LuHfNbO6 (P-31c)

This crystal was built from LaHfNbO6 (P-31c) by replacing La by Lu.

Method
Structure relaxed by r2SCAN in our DFT code. Also run on that structure: the hybrid HSE06 (our DFT code). Relaxed separately: PBEsol (our DFT code).

Computing times, on virtual CPUs of a shared AMD EPYC server
Method | k-points | One run
r2SCAN (our DFT code) | 5×5×2 | 41 s on 1 CPU
PBEsol (our DFT code) | 5×5×2 | 21 s on 1 CPU
HSE06 (our DFT code) | 3×3×1 | 34 s on 1 CPU
DD-RSH-CAM (our DFT code) | 3×3×1 | 49 s on 1 CPU
HSE06+BSE (VASP) | 5×5×2 | not given
One run is the wall time to compute the 18-atom cell from scratch, at fixed geometry with those k-points, plus any analysis of its bands, orbitals and charges, which differs between methods. One run of DD-RSH-CAM (our DFT code) leaves out the run for its permittivity. The time of a method with +BSE in its name includes its semilocal bands and screening, but not the run whose gap it borrows.

A static permittivity above about 25 can be sensitive to the pseudopotential for Hf. Programs then differ by 10 to 40%, and two that agree can share an error.

Structure
data_LuHfNbO6
_symmetry_space_group_name_H-M 'P-31c'
_symmetry_Int_Tables_number 163
_cell_length_a 5.318
_cell_length_b 5.318
_cell_length_c 9.388
_cell_angle_alpha 90
_cell_angle_beta 90
_cell_angle_gamma 120
loop_
_atom_site_label
_atom_site_fract_x
_atom_site_fract_y
_atom_site_fract_z
O1 0.3569 0.0123 0.1355
Nb1 0.6667 0.3333 0.25
Lu1 0 0 0
Hf1 0.3333 0.6667 0.25

Lu has 6 O at 2.26 Å; Hf has 6 O at 2.08 Å; Nb has 6 O at 1.99 Å.

Properties
Property | Method and value
Band gap (eV) | r2SCAN gives 3.95, HSE06 gives 5.08, PBEsol gives 3.48
Formation energy (eV/atom) | r2SCAN gives −3.452, PBEsol gives −3.225
Volume per atom (Å³) | r2SCAN gives 12.77, PBEsol gives 12.65
Mean static permittivity | r2SCAN gives 29.0, PBEsol gives 30.5
Bulk modulus (GPa) | PBEsol gives 164
Harmonic-mean electron mass (m_e) | r2SCAN gives 1.455, PBEsol gives 1.277

In r2SCAN the gap is indirect; the valence edge is mainly O p; the conduction edge is mainly Nb d. mBJ in the program VASP has no result, as it failed a test of convergence.

Stability
At 0 K, r2SCAN finds no imaginary vibration at the zone centre.